Relaxed structures: CdZnGa4O8

In CdZnGa4O8 at 20 GPa, every Ga atom was replaced by Al or In. Each began in the structure of CdZnGa4O8, and the atoms and the lattice relaxed at 20 GPa within its symmetry.

CdZnGa4O8 (F-43m), at 20 GPa, relaxed in r2SCAN (VASP):
{"group": "F-43m", "cell": {"a": 8.26}, "sites": [["Cd", "4a", 0, 0, 0], ["Ga", "16e", 0.1249, 0.1249, 0.6249], ["O", "16e", 0.114, 0.114, 0.386], ["O", "16e", 0.1424, 0.1424, 0.8576], ["Zn", "4c", 0.25, 0.25, 0.25]]}

CdZnGa4O8 (F-43m), at 20 GPa, relaxed in optB88-vdW (VASP):
{"group": "F-43m", "cell": {"a": 8.307}, "sites": [["Cd", "4a", 0, 0, 0], ["Ga", "16e", 0.1248, 0.1248, 0.6248], ["O", "16e", 0.1141, 0.1141, 0.3859], ["O", "16e", 0.1422, 0.1422, 0.8578], ["Zn", "4c", 0.25, 0.25, 0.25]]}

CdZnAl4O8 (F-43m), at 20 GPa, relaxed in r2SCAN (VASP):
{"group": "F-43m", "cell": {"a": 8.02}, "sites": [["Al", "16e", 0.1253, 0.1253, 0.6253], ["Cd", "4a", 0, 0, 0], ["O", "16e", 0.111, 0.111, 0.389], ["O", "16e", 0.1449, 0.1449, 0.8551], ["Zn", "4c", 0.25, 0.25, 0.25]]}

CdZnAl4O8 (F-43m), at 20 GPa, relaxed in PBEsol (Quantum ESPRESSO):
{"group": "F-43m", "cell": {"a": 8.019}, "sites": [["Al", "16e", 0.1252, 0.1252, 0.6252], ["Cd", "4a", 0, 0, 0], ["O", "16e", 0.1114, 0.1114, 0.3886], ["O", "16e", 0.1444, 0.1444, 0.8556], ["Zn", "4c", 0.25, 0.25, 0.25]]}

CdZnAl4O8 (F-43m), at 20 GPa, relaxed in optB88-vdW (VASP):
{"group": "F-43m", "cell": {"a": 8.064}, "sites": [["Al", "16e", 0.1253, 0.1253, 0.6253], ["Cd", "4a", 0, 0, 0], ["O", "16e", 0.111, 0.111, 0.389], ["O", "16e", 0.1448, 0.1448, 0.8552], ["Zn", "4c", 0.25, 0.25, 0.25]]}

CdZnIn4O8 (F-43m), at 20 GPa, relaxed in r2SCAN (VASP):
{"group": "F-43m", "cell": {"a": 8.78}, "sites": [["Cd", "4a", 0, 0, 0], ["In", "16e", 0.1242, 0.1242, 0.6242], ["O", "16e", 0.1206, 0.1206, 0.3794], ["O", "16e", 0.137, 0.137, 0.863], ["Zn", "4c", 0.25, 0.25, 0.25]]}

CdZnIn4O8 (F-43m), at 20 GPa, relaxed in PBEsol (Quantum ESPRESSO):
{"group": "F-43m", "cell": {"a": 8.735}, "sites": [["Cd", "4a", 0, 0, 0], ["In", "16e", 0.1242, 0.1242, 0.6242], ["O", "16e", 0.1207, 0.1207, 0.3793], ["O", "16e", 0.1368, 0.1368, 0.8632], ["Zn", "4c", 0.25, 0.25, 0.25]]}

CdZnIn4O8 (F-43m), at 20 GPa, relaxed in optB88-vdW (VASP):
{"group": "F-43m", "cell": {"a": 8.822}, "sites": [["Cd", "4a", 0, 0, 0], ["In", "16e", 0.1242, 0.1242, 0.6242], ["O", "16e", 0.1207, 0.1207, 0.3793], ["O", "16e", 0.1367, 0.1367, 0.8633], ["Zn", "4c", 0.25, 0.25, 0.25]]}
